Relaxed structures: Cs4BiTaF12

A uniaxial stress strained Cs4BiTaF12 along [1-100]. Positive strain is tensile. Indices refer to the conventional cell of the ordered crystal (P-3m1). The atoms and the rest of the lattice relaxed, so that the only stress is the imposed one.

Cs4BiTaF12 (P-3m1), -1% uniaxial strain along [1-100], relaxed in PBE (VASP):
{"group": "C2/m", "cell": {"a": 11.52, "b": 6.738, "c": 10.932, "beta": 90.21}, "sites": [["Bi", "2c", 0, 0, 0.5], ["Cs", "4i", 0.1653, 0.5, 0.1926], ["Cs", "4i", 0.1666, 0.5, 0.6061], ["F", "4i", 0.1382, 0, 0.1003], ["F", "4i", 0.1667, 0, 0.6141], ["F", "8j", 0.0689, 0.2045, 0.9003], ["F", "8j", 0.0824, 0.2474, 0.3859], ["Ta", "2a", 0, 0, 0]]}

Cs4BiTaF12 (P-3m1), -2% uniaxial strain along [1-100], relaxed in PBE (VASP):
{"group": "C2/m", "cell": {"a": 11.404, "b": 6.759, "c": 10.976, "beta": 90.43}, "sites": [["Bi", "2c", 0, 0, 0.5], ["Cs", "4i", 0.164, 0.5, 0.1928], ["Cs", "4i", 0.1666, 0.5, 0.6063], ["F", "4i", 0.1393, 0, 0.1008], ["F", "4i", 0.1681, 0, 0.614], ["F", "8j", 0.0698, 0.2039, 0.901], ["F", "8j", 0.0821, 0.2469, 0.386], ["Ta", "2a", 0, 0, 0]]}

Cs4BiTaF12 (P-3m1), -3% uniaxial strain along [1-100], relaxed in PBE (VASP) (doubtful):
{"group": "C2/m", "cell": {"a": 11.288, "b": 6.779, "c": 11.015, "beta": 90.62}, "sites": [["Bi", "2c", 0, 0, 0.5], ["Cs", "4i", 0.1627, 0.5, 0.1928], ["Cs", "4i", 0.1664, 0.5, 0.6065], ["F", "4i", 0.1406, 0, 0.101], ["F", "4i", 0.1696, 0, 0.6138], ["F", "8j", 0.0705, 0.2032, 0.9016], ["F", "8j", 0.0818, 0.2464, 0.3859], ["Ta", "2a", 0, 0, 0]]}

Cs4BiTaF12 (P-3m1), -3% uniaxial strain along [1-100], other dimensions held, relaxed in PBE (VASP):
{"group": "C2/m", "cell": {"a": 11.288, "b": 6.718, "c": 10.894, "beta": 90.0}, "sites": [["Bi", "2c", 0, 0, 0.5], ["Cs", "4i", 0.1649, 0.5, 0.1896], ["Cs", "4i", 0.1658, 0.5, 0.6088], ["F", "4i", 0.1408, 0, 0.1003], ["F", "4i", 0.1684, 0, 0.6152], ["F", "8j", 0.0706, 0.2052, 0.8999], ["F", "8j", 0.083, 0.2476, 0.3844], ["Ta", "2a", 0, 0, 0]]}
